Relaxed structures: TaWMo2S8

A uniaxial stress strained TaWMo2S8 along [001]. Positive strain is tensile. Indices refer to the conventional cell of the ordered crystal (Pmm2). The atoms and the rest of the lattice relaxed, so that the only stress is the imposed one.

TaWMo2S8 (Pmm2), -1.6% uniaxial strain along [001], relaxed in PBE+D3(BJ) (VASP):
{"group": "Pmm2", "cell": {"a": 3.204, "b": 11.985, "c": 5.444}, "sites": [["Mo", "1a", 0, 0, 0.667], ["Mo", "1b", 0, 0.5, 0.3344], ["S", "2g", 0, 0.1301, 0.3317], ["S", "2g", 0, 0.3674, 0.6648], ["S", "2h", 0.5, 0.1301, 0.8316], ["S", "2h", 0.5, 0.3691, 0.1727], ["Ta", "1d", 0.5, 0.5, 0.8319], ["W", "1c", 0.5, 0, 0.1653]]}

TaWMo2S8 (Pmm2), -0.8% uniaxial strain along [001], relaxed in PBE+D3(BJ) (VASP):
{"group": "Pmm2", "cell": {"a": 3.198, "b": 11.974, "c": 5.488}, "sites": [["Mo", "1a", 0, 0, 0.6673], ["Mo", "1b", 0, 0.5, 0.3342], ["S", "2g", 0, 0.13, 0.3325], ["S", "2g", 0, 0.3675, 0.6638], ["S", "2h", 0.5, 0.13, 0.8326], ["S", "2h", 0.5, 0.3693, 0.1717], ["Ta", "1d", 0.5, 0.5, 0.8317], ["W", "1c", 0.5, 0, 0.1655]]}

TaWMo2S8 (Pmm2), +0.8% uniaxial strain along [001], relaxed in PBE+D3(BJ) (VASP):
{"group": "Pmm2", "cell": {"a": 3.187, "b": 11.953, "c": 5.577}, "sites": [["Mo", "1a", 0, 0, 0.6678], ["Mo", "1b", 0, 0.5, 0.3342], ["S", "2g", 0, 0.1296, 0.3338], ["S", "2g", 0, 0.3679, 0.6622], ["S", "2h", 0.5, 0.1296, 0.8342], ["S", "2h", 0.5, 0.3698, 0.1702], ["Ta", "1d", 0.5, 0.5, 0.8315], ["W", "1c", 0.5, 0, 0.1657]]}

TaWMo2S8 (Pmm2), +1.6% uniaxial strain along [001], relaxed in PBE+D3(BJ) (VASP):
{"group": "Pmm2", "cell": {"a": 3.182, "b": 11.944, "c": 5.621}, "sites": [["Mo", "1a", 0, 0, 0.6686], ["Mo", "1b", 0, 0.5, 0.3336], ["S", "2g", 0, 0.1294, 0.335], ["S", "2g", 0, 0.3681, 0.6609], ["S", "2h", 0.5, 0.1295, 0.8356], ["S", "2h", 0.5, 0.3701, 0.1689], ["Ta", "1d", 0.5, 0.5, 0.8308], ["W", "1c", 0.5, 0, 0.1663]]}

TaWMo2S8 (Pmm2), +1.6% uniaxial strain along [001], other dimensions held, relaxed in PBE+D3(BJ) (VASP):
{"group": "Pmm2", "cell": {"a": 3.193, "b": 11.964, "c": 5.621}, "sites": [["Mo", "1a", 0, 0, 0.6685], ["Mo", "1b", 0, 0.5, 0.3337], ["S", "2g", 0, 0.1291, 0.3346], ["S", "2g", 0, 0.3684, 0.6612], ["S", "2h", 0.5, 0.1291, 0.8353], ["S", "2h", 0.5, 0.3704, 0.1692], ["Ta", "1d", 0.5, 0.5, 0.8308], ["W", "1c", 0.5, 0, 0.1662]]}
